Sb2SSe2 (Cc)

Sb2SSe2 was derived from Ga2SSe2 (Cc) by replacing Ga by Sb.

Method
The geometry is from PBEsol (VASP, 450 eV cutoff) under symmetry constraints. Single-point runs followed with the hybrid HSE06 (VASP) and the hybrid TPSSh (VASP).

Computing times, on virtual CPUs of a shared AMD EPYC server
Method | k-points | One run
PBEsol (VASP) | 4×4×4 | 99 s on 1 CPU
r2SCAN (VASP) | 4×4×4 | 2.7 min on 2 CPUs
TPSSh (VASP) | 3×3×2 | 3.1 min on 6 CPUs
HSE06 (VASP) | 3×3×3 | 4.1 min on 12 CPUs
One run is the wall time to compute the 10-atom cell from scratch, at fixed geometry with those k-points, plus any analysis of its bands, orbitals and charges, which differs between methods. Semilocal runs correct the energies, forces and stresses of HSE06 (VASP) for a coarse k-mesh, and a single run's time leaves them out.

An atom moved by 0.9 Å as the cell relaxed, so its bonds may not be those that it was built with. The cell's proportions changed by 25% as it relaxed. Spin-orbit coupling is left out of the properties listed below, though the crystal holds Sb. The formation energy's elemental references include the S8 molecule. TPSSh is a global hybrid on the meta-GGA TPSS. The HSE06 k-mesh is coarse, which can put its gap about 0.05 eV off.

Properties
Band gap (eV): PBEsol gives 0.59, HSE06 gives 1.16, TPSSh gives 1.13
Formation energy (eV/atom): PBEsol gives −0.114
Volume per atom (Å³): PBEsol gives 28.82
Bulk modulus (GPa): PBEsol gives 14

In PBEsol the gap is indirect; the valence edge is mainly Se p; the conduction edge is mainly Sb p and Se p. Local-orbital optB88-vdW in the program SIESTA has no result, as its relaxation didn't settle in 14 steps. MS-B86bl in the program VASP has no result, as its relaxation didn't settle in 14 steps.

Experiment
A sample of this composition has been made, with a cell that fits Pnma (Moustafa et al., 2009).

Stability
At 0 K, PBEsol finds no imaginary vibration at the zone centre. r2SCAN in the program VASP relaxes the crystal into a higher symmetry, or very nearly so.

Structure
The crystal is monoclinic (Cc). Its primitive cell in POSCAR format:
Sb2SSe2
1.0
6.5653 -3.7925 -0.1558
6.5653 3.7925 -0.1558
-4.3555 0 5.8915
S Sb Se
2 4 4
Direct
0.0552 0.3309 0.5696
0.3309 0.0552 0.0696
0.9504 0.1529 0.0451
0.1529 0.9504 0.5451
0.6817 0.601 0.545
0.601 0.6817 0.045
0.4602 0.4646 0.0998
0.4646 0.4602 0.5998
0.9216 0.8461 0.0829
0.8461 0.9216 0.5829